Relaxed structures: CuAlS2

In CuAlS2, one Al atom in 8 was replaced by Se or Te. All runs used one cell of 32 atoms, in which the atoms and the lattice relaxed.

Se substituting for Al in CuAlS2 (I-42d), 1 in 8, spin-polarized, relaxed in r2SCAN (VASP):
32
Lattice="5.3248 5.3153 -0.021 -5.3165 5.307 0.0261 -0.0515 -5.3061 10.5963" pbc="T T T"
S -1.153 6.704 1.09
S -3.968 3.971 1.234
S -1.409 1.287 1.292
S 1.378 3.919 1.306
Cu 0.077 8.012 2.488
Cu -0.077 2.625 2.623
Al 2.644 5.286 2.611
Se -2.342 5.73 3.089
S 3.966 3.988 3.923
S 1.283 6.551 3.925
S -1.31 3.874 4.096
S 1.086 1.466 4.188
Al -0.134 -0.027 5.336
Cu -2.739 2.569 5.319
Cu 2.601 2.739 5.349
Al -0.005 5.291 5.312
S 1.219 -1.353 6.58
S 4.004 1.334 6.562
S -1.383 1.3 6.686
S 1.258 4.027 6.698
Cu 2.62 -0.006 7.832
Al -0.051 -2.67 7.931
Al -0.049 2.649 7.945
Cu -2.708 0.004 8.048
S 1.327 1.34 9.174
S -1.397 3.97 9.207
S -1.37 -1.414 9.267
S -4.052 1.382 9.298
Cu 0.035 -0.053 10.483
Al -2.672 2.662 10.559
Al 2.569 2.653 10.565
Cu -0.032 5.254 10.568

Se substituting for Al in CuAlS2 (I-42d), 1 in 8, spin-polarized, relaxed in PBEsol (VASP) (doubtful):
32
Lattice="5.287 5.2821 -0.0179 -5.2797 5.2748 0.0222 -0.0439 -5.2741 10.5446" pbc="T T T"
Al 2.581 7.924 0.004
Cu 0.048 10.479 0.011
S -1.115 6.669 1.058
S -1.366 1.271 1.273
S 1.339 3.894 1.304
S -3.928 3.958 1.327
Cu 0.024 7.936 2.508
Cu -0.089 2.613 2.601
Al 2.631 5.257 2.598
Se -2.272 5.745 3.017
S 3.928 3.93 3.91
S 1.276 6.538 3.904
S 1.092 1.464 4.13
S -1.321 3.831 4.053
Al -0.118 -0.037 5.297
Cu -2.719 2.55 5.293
Cu 2.567 2.708 5.318
Al -0.017 5.254 5.27
S 3.944 1.326 6.526
S 1.241 -1.351 6.555
S -1.384 1.292 6.639
S 1.272 4.006 6.657
Cu 2.61 -0.009 7.798
Al -0.056 -2.66 7.898
Al -0.045 2.635 7.906
Cu -2.68 0.007 7.997
S 1.331 1.316 9.134
S -1.366 -1.378 9.231
S -1.368 3.979 9.17
S -4.025 1.335 9.256
Cu 0.065 -0.07 10.419
Al -2.661 2.659 10.487

Te substituting for Al in CuAlS2 (I-42d), 1 in 8, spin-polarized, relaxed in r2SCAN (VASP):
32
Lattice="5.2926 5.3262 -0.0722 -5.3151 5.3487 -0.0367 -0.0248 -5.4481 10.7156" pbc="T T T"
Cu -0.025 0.045 0.013
S -1.159 7.057 0.908
S -4.018 4.006 1.258
S 1.3 4 1.299
S -1.444 1.325 1.362
Te -2.01 5.074 2.351
Al 2.589 5.297 2.63
Cu -0.051 8.078 2.616
Cu -0.099 2.631 2.782
S 1.163 6.522 3.932
S 1.208 1.251 4.019
S 3.875 4.009 3.982
S -1.318 3.668 4.388
Al -0.061 -0.003 5.341
Cu 2.521 2.571 5.273
Al -0.024 5.213 5.397
Cu -2.848 2.423 5.509
S 3.97 1.29 6.592
S 1.175 -1.401 6.681
S 1.289 3.936 6.715
S -1.366 1.195 6.787
Cu 2.609 -0.046 7.866
Al -0.078 -2.727 8.024
Al -0.056 2.613 7.976
Cu -2.706 -0.079 8.151
S 1.315 1.289 9.226
S -1.39 4.005 9.191
S -4.067 1.359 9.345
S -1.378 -1.482 9.407
Al 2.583 -2.595 10.564
Cu 0.019 -0.065 10.596
Al 2.583 2.526 10.623

Te substituting for Al in CuAlS2 (I-42d), 1 in 8, spin-polarized, relaxed in PBEsol (VASP):
32
Lattice="5.2501 5.285 -0.0769 -5.2699 5.3048 -0.0404 -0.027 -5.4133 10.6866" pbc="T T T"
Al 2.58 7.927 -0.08
Cu -0.027 0.045 0.019
S -1.119 7.006 0.897
S -4.005 3.994 1.284
S 1.254 3.964 1.301
S -1.407 1.315 1.359
Te -1.959 5.038 2.365
Al 2.571 5.255 2.619
Cu -0.049 8.015 2.61
Cu -0.098 2.634 2.741
S 1.225 1.24 3.948
S 1.136 6.487 3.908
S 3.84 3.949 3.973
S -1.315 3.587 4.377
Cu 2.492 2.55 5.242
Al -0.044 0.001 5.306
Al -0.033 5.158 5.374
Cu -2.848 2.37 5.495
S 3.903 1.285 6.556
S 1.192 -1.392 6.661
S 1.303 3.889 6.685
S -1.376 1.169 6.759
Cu 2.594 -0.043 7.841
Al -0.084 -2.71 8
Al -0.058 2.582 7.952
Cu -2.685 -0.091 8.127
S 1.308 1.25 9.202
S -1.378 3.993 9.164
S -4.04 1.307 9.316
S -1.367 -1.446 9.391
Al 2.553 -2.58 10.531
Cu 0.033 -0.076 10.57
